Orthorhombic Ag2CdSiSe4 from first principles

Ag2CdSiSe4 was derived from Ag2CdSiS4 (Pmn21) by replacing S by Se.

Structure relaxed by HSE06 in our DFT code. Relaxed separately: r2SCAN (our DFT code) and the machine-learned potential PET-OMat-S.

Computing times, on virtual CPUs of a shared AMD EPYC server
Method | k-points | One run
HSE06 (our DFT code) | 2×3×3 | 2.9 min on 2 CPUs
r2SCAN (our DFT code) | 3×4×4 | 2.2 min on 2 CPUs
LAK (VASP) | 3×4×4 | not given
MS-PBEl (VASP) | 3×4×4 | not given
sX-LDA (VASP) | 2×2×2 | not given
PET-OMat-S | n/a | under 1 s on 1 CPU
One run is the wall time to compute the 16-atom cell from scratch, at fixed geometry with those k-points, plus any analysis of its bands, orbitals and charges, which differs between methods. Semilocal runs correct the energies, forces and stresses of HSE06 (our DFT code) for a coarse k-mesh, and a single run's time leaves them out.

The HSE06 k-mesh is coarse, which can put its gap about 0.05 eV off.

The crystal is orthorhombic (Pmn21). Its primitive cell in POSCAR format:
Ag2CdSiSe4
1.0
8.1105 0 0
0 7.3829 0
0 0 6.9268
Si Se Ag Cd
2 8 4 2
Direct
0 0.3264 0.0178
0.5 0.6736 0.5178
0 0.6142 0.1342
0.5 0.3858 0.6342
0 0.3186 0.6882
0.5 0.6814 0.1882
0.2282 0.1704 0.1214
0.2718 0.8296 0.6214
0.7718 0.1704 0.1214
0.7282 0.8296 0.6214
0.2426 0.824 0.0009
0.2574 0.176 0.5009
0.7574 0.824 0.0009
0.7426 0.176 0.5009
0 0.6391 0.5213
0.5 0.3609 0.0213

Cd has 4 Se at 2.63 to 2.71 Å; Si has 4 Se at 2.27 to 2.29 Å; Ag has 4 Se at 2.64 to 2.69 Å.

Property | Method and value
Band gap (eV) | HSE06 gives 1.46, r2SCAN gives 0.89
Formation energy (eV/atom) | HSE06 gives −0.487, r2SCAN gives −0.451, PET-OMat-S gives −0.370
Volume per atom (Å³) | HSE06 gives 25.92, r2SCAN gives 25.66, PET-OMat-S gives 26.48
Bulk modulus (GPa) | PET-OMat-S gives 45
Harmonic-mean electron mass (m_e) | r2SCAN gives 0.129
Harmonic-mean hole mass (m_e) | r2SCAN gives 0.75

In HSE06 the gap is direct. PBEsol in our DFT code disagrees on the harmonic-mean hole mass, giving 0.30 m_e. Local-orbital WC in the program GPAW disagrees on the band gap, giving 0.28 eV.

At 0 K, HSE06 finds no imaginary vibration at the zone centre.